Computed properties of Sr2PbO3 (Immm)

This crystal was modelled from Sr2PdO3 (Immm) by replacing Pd by Pb.

How was it computed?
PBE: plane-wave DFT (VASP), gave the structure
SevenNet-0: machine-learned potential, relaxed for itself

Computing times, on virtual CPUs of a shared server
Method | k-points | One run
PBE (VASP) | 11×11×11 | 2.3 min on 2 CPUs
r2SCAN (VASP) | 11×11×11 | 5.1 min on 4 CPUs
SevenNet-0 | n/a | under 1 s on 1 CPU
One run is the wall time to compute the 6-atom cell from scratch, at fixed geometry with those k-points, plus any analysis of its bands, orbitals and charges, which differs between methods.

A machine-learned potential finds that this structure, once disturbed, distorts and gains at least 229 meV per atom. The density of states is a broadened average over interpolated bands, and can be 20% or more from the value at the Fermi level itself.

Where are the atoms?
data_Sr2PbO3
_symmetry_space_group_name_H-M 'Immm'
_symmetry_Int_Tables_number 71
_cell_length_a 3.54
_cell_length_b 4.417
_cell_length_c 13.994
_cell_angle_alpha 90
_cell_angle_beta 90
_cell_angle_gamma 90
loop_
_atom_site_label
_atom_site_fract_x
_atom_site_fract_y
_atom_site_fract_z
O1 0 0 0.1726
O2 0 0.5 0
Sr1 0 0 0.3433
Pb1 0 0 0

What does the calculation predict?
Property | PBE | SevenNet-0
Formation energy (eV/atom) | −1.964 | n/a
Volume per atom (Å³) | 18.23 | 18.39
Density of states at E_F (states/eV per atom) | 0.15 | n/a

It has no band gap in PBE.

What is known of its stability?
At 0 K, SevenNet-0 finds it unstable, with imaginary vibration at the zone centre (down to 168i cm⁻¹).